Crystal record: Zn4SiGe3N8 (P1)

Zn4SiGe3N8 was derived from ZnGeN2 (Pna21) by replacing 25% of the Ge by Si in an ordered pattern.

Method
The geometry is from LDA (VASP, 520 eV cutoff). Single-point runs followed with GLLB-SC (GPAW). Values from the machine-learned potential PET-MAD-S 1.6 follow a separate relaxation.

Computing times, on virtual CPUs of a shared server
Method | k-points | One run
LDA (VASP) | 4×4×5 | not given
GLLB-SC (GPAW) | 4×4×5 | 3.1 min on 4 CPUs
PET-MAD-S 1.6 | n/a | under 1 s on 1 CPU
One run is the wall time to compute the 16-atom cell from scratch, at fixed geometry with those k-points, plus any analysis of its bands, orbitals and charges, which differs between methods.

Structure
The crystal is triclinic (P1). Its primitive cell in extended XYZ format, in Å:
16
Lattice="5.3536 0.0063 -0.0004 0.0074 6.3111 -0.0033 -0.0004 -0.0027 5.1085" pbc="T T T"
N 3.195 5.453 1.999
N 2.076 0.885 4.567
N 4.871 2.208 4.57
N 0.514 4.026 2.002
N 3.053 2.444 1.851
N 0.357 0.694 1.742
N 5.037 5.68 4.404
N 2.339 3.864 4.404
Zn 3.133 5.553 -0.003
Zn 4.928 2.351 2.558
Zn 2.198 0.795 2.558
Zn 0.447 3.938 5.102
Si 0.412 0.785 5.104
Ge 4.953 5.546 2.549
Ge 2.274 3.95 2.557
Ge 3.098 2.344 0.003

Properties
Band gap (eV): LDA gives 2.46, GLLB-SC gives 3.82
Formation energy (eV/atom): LDA gives −0.662, PET-MAD-S 1.6 gives −0.528
Volume per atom (Å³): LDA gives 10.79, PET-MAD-S 1.6 gives 11.07
Bulk modulus (GPa): PET-MAD-S 1.6 gives 185

In LDA the gap is direct; the valence edge is mainly N p.

Stability
At 0 K, PET-MAD-S 1.6 finds no imaginary vibration in a supercell of 64 atoms. Its LDA energy of mixing from ZnGeN2 and ZnSiN2 in the Pna21 structure is +3 meV/atom.